Relaxed structures: LaZn2GeN

In LaZn2GeN, a fraction x of the N atoms was replaced by C. Every composition used one cell of 10 atoms with 2 of these sites, and the atoms and the lattice relaxed.

LaZn2GeN (Cmcm), relaxed in PBEsol (VASP):
{"group": "Cmcm", "cell": {"a": 3.846, "b": 11.934, "c": 7.169}, "sites": [["Ge", "4c", 0, 0.2651, 0.25], ["La", "4c", 0, 0.458, 0.75], ["N", "4a", 0, 0, 0], ["Zn", "8f", 0, 0.1614, 0.5604]]}

LaZn2GeN (Cmcm), relaxed in optPBE-vdW (VASP):
{"group": "Cmcm", "cell": {"a": 3.895, "b": 12.189, "c": 7.356}, "sites": [["Ge", "4c", 0, 0.2653, 0.25], ["La", "4c", 0, 0.4598, 0.75], ["N", "4a", 0, 0, 0], ["Zn", "8f", 0, 0.162, 0.5584]]}

LaZn2GeN (Cmcm), relaxed in AM05 (SIESTA):
{"group": "Cmcm", "cell": {"a": 3.848, "b": 11.908, "c": 7.223}, "sites": [["Ge", "4c", 0, 0.264, 0.25], ["La", "4c", 0, 0.4581, 0.75], ["N", "4a", 0, 0, 0], ["Zn", "8f", 0, 0.1619, 0.5605]]}

La2Zn4Ge2CN (C2/m), relaxed in PBEsol (VASP):
{"group": "C2/m", "cell": {"a": 12.118, "b": 3.865, "c": 7.165, "beta": 90.2}, "sites": [["C", "2a", 0, 0, 0], ["Ge", "4i", 0.2353, 0.5, 0.7465], ["La", "4i", 0.0448, 0.5, 0.2532], ["N", "2c", 0, 0, 0.5], ["Zn", "4i", 0.1573, 0, 0.9386], ["Zn", "4i", 0.1578, 0, 0.5618]]}

La2Zn4Ge2CN (C2/m), relaxed in optPBE-vdW (VASP):
{"group": "C2/m", "cell": {"a": 12.489, "b": 3.905, "c": 7.321, "beta": 90.17}, "sites": [["C", "2a", 0, 0, 0], ["Ge", "4i", 0.2363, 0.5, 0.7462], ["La", "4i", 0.0424, 0.5, 0.2527], ["N", "2c", 0, 0, 0.5], ["Zn", "4i", 0.1556, 0, 0.9396], ["Zn", "4i", 0.1567, 0, 0.5606]]}

La2Zn4Ge2CN (C2/m), relaxed in AM05 (SIESTA):
{"group": "C2/m", "cell": {"a": 12.08, "b": 3.873, "c": 7.208, "beta": 90.19}, "sites": [["C", "2a", 0, 0, 0], ["Ge", "4i", 0.236, 0.5, 0.747], ["La", "4i", 0.0444, 0.5, 0.2528], ["N", "2c", 0, 0, 0.5], ["Zn", "4i", 0.1581, 0, 0.9386], ["Zn", "4i", 0.1584, 0, 0.5618]]}

LaZn2GeC (Cmcm), relaxed in PBEsol (VASP):
{"group": "Cmcm", "cell": {"a": 3.917, "b": 12.017, "c": 7.241}, "sites": [["C", "4a", 0, 0, 0], ["Ge", "4c", 0, 0.266, 0.25], ["La", "4c", 0, 0.4543, 0.75], ["Zn", "8f", 0, 0.1577, 0.5624]]}

LaZn2GeC (Cmcm), relaxed in optPBE-vdW (VASP):
{"group": "Cmcm", "cell": {"a": 3.963, "b": 12.371, "c": 7.405}, "sites": [["C", "4a", 0, 0, 0], ["Ge", "4c", 0, 0.2653, 0.25], ["La", "4c", 0, 0.4564, 0.75], ["Zn", "8f", 0, 0.1561, 0.5612]]}

LaZn2GeC (Cmcm), relaxed in AM05 (SIESTA):
{"group": "Cmcm", "cell": {"a": 3.923, "b": 11.953, "c": 7.287}, "sites": [["C", "4a", 0, 0, 0], ["Ge", "4c", 0, 0.2654, 0.25], ["La", "4c", 0, 0.4549, 0.75], ["Zn", "8f", 0, 0.1592, 0.562]]}
